ZrGeO4 (P21)

ZrGeO4 was modelled from ZrTiO4 (P21; itself made from ZrO2 by substitution) by replacing Ti by Ge.

How was it computed?
VASP relaxed the cell in LDA, with PBE PAW potentials (O, Ge_d, Zr_sv), a 520 eV cutoff, Gaussian smearing of 0.1 eV.

Computing times, on virtual CPUs of a shared server
Method | k-points | One run
LDA (VASP) | 7×7×7 | 2.8 min on 4 CPUs
One run is the wall time to compute the 12-atom cell from scratch, at fixed geometry with those k-points, plus any analysis of its bands, orbitals and charges, which differs between methods.

What does the calculation predict?
Property | LDA
Band gap (eV) | 3.38
Formation energy (eV/atom) | −2.876
Volume per atom (Å³) | 10.35
Harmonic-mean electron mass (m_e) | 0.598

In LDA the gap is nearly direct; the valence edge is mainly O p; the conduction edge is mainly Ge s and O p.

What has been measured?
A sample of this composition has been made, with a cell that fits I41/amd (Hirano et al., 2002).

What is known of its stability?
The machine-learned potential SevenNet-0 relaxes the crystal into a higher symmetry, or very nearly so.

Where are the atoms?
data_ZrGeO4
_symmetry_space_group_name_H-M 'P21'
_symmetry_Int_Tables_number 4
_cell_length_a 4.934
_cell_length_b 4.81
_cell_length_c 5.246
_cell_angle_alpha 90
_cell_angle_beta 94.06
_cell_angle_gamma 90
loop_
_atom_site_label
_atom_site_fract_x
_atom_site_fract_y
_atom_site_fract_z
O1 0.0644 0.2588 0.648
O2 0.0586 0.3079 0.1661
O3 0.4092 0.6895 0.1726
O4 0.5399 0.2176 0.3345
Ge1 0.2433 0.5 0.4406
Zr1 0.2655 0.0262 0.9786

Zr has 7 O at 2.00 to 2.46 Å; Ge has 6 O at 1.86 to 2.10 Å.